Relaxed structures: Fe4Co2PtNi

One point defect at a time was put into Fe4Co2PtNi: Fe-on-Co antisite; Ni vacancy; H interstitial. The perfect cell has 32 atoms. Its lattice was held, and the atoms relaxed.

Fe4Co2PtNi (P4/mmm), spin-polarized, relaxed in PBEsol:
{"group": "P4/mmm", "cell": {"a": 5.126, "c": 3.502}, "sites": [["Co", "2e", 0, 0.5, 0.5], ["Fe", "4j", 0.2419, 0.2419, 0], ["Ni", "1b", 0, 0, 0.5], ["Pt", "1d", 0.5, 0.5, 0.5]]}

A neutral Fe-on-Co antisite in Fe4Co2PtNi (P4/mmm), 32-atom cell, spin-polarized, relaxed in PBEsol:
{"group": "Fmmm", "cell": {"a": 10.253, "b": 10.253, "c": 14.007}, "sites": [["Co", "4b", 0, 0, 0.5], ["Co", "8e", 0.25, 0.25, 0], ["Co", "8f", 0.25, 0.25, 0.25], ["Co", "8i", 0, 0, 0.2456], ["Fe", "4a", 0, 0, 0], ["Fe", "32p", 0.1268, 0.1194, 0.3747], ["Fe", "32p", 0.132, 0.1233, 0.1258], ["Ni", "8d", 0.25, 0, 0.25], ["Ni", "8g", 0.2492, 0, 0.5], ["Pt", "8c", 0, 0.25, 0.25], ["Pt", "8h", 0, 0.2497, 0]]}

A neutral Ni vacancy in Fe4Co2PtNi (P4/mmm), 32-atom cell, spin-polarized, relaxed in PBEsol:
{"group": "I4/mmm", "cell": {"a": 7.25, "c": 14.007}, "sites": [["Co", "8f", 0.25, 0.25, 0.25], ["Co", "8h", 0.2486, 0.2486, 0.5], ["Fe", "16n", 0, 0.2404, 0.1222], ["Fe", "16n", 0, 0.2416, 0.3742], ["Ni", "2b", 0, 0, 0.5], ["Ni", "4e", 0, 0, 0.2473], ["Pt", "4c", 0, 0.5, 0], ["Pt", "4d", 0, 0.5, 0.25]]}

A neutral H interstitial in Fe4Co2PtNi (P4/mmm), 32-atom cell, spin-polarized, relaxed in PBEsol:
{"group": "Imm2", "cell": {"a": 7.25, "b": 14.007, "c": 7.25}, "sites": [["Co", "4c", 0.2491, 0, 0.2586], ["Co", "4c", 0.2493, 0, 0.7585], ["Co", "8e", 0.2498, 0.2503, 0.7585], ["Fe", "4d", 0, 0.1246, 0.7667], ["Fe", "4d", 0, 0.1249, 0.2503], ["Fe", "4d", 0, 0.3709, 0.2504], ["Fe", "4d", 0, 0.3745, 0.7665], ["Fe", "8e", 0.2418, 0.1251, 0.0082], ["Fe", "8e", 0.2424, 0.3745, 0.0082], ["H", "2b", 0, 0.5, 0.2333], ["Ni", "2a", 0, 0, 0.008], ["Ni", "2b", 0, 0.5, 0.0026], ["Ni", "4d", 0, 0.2496, 0.0074], ["Pt", "2a", 0, 0, 0.5087], ["Pt", "2b", 0, 0.5, 0.5127], ["Pt", "4d", 0, 0.2497, 0.5093]]}
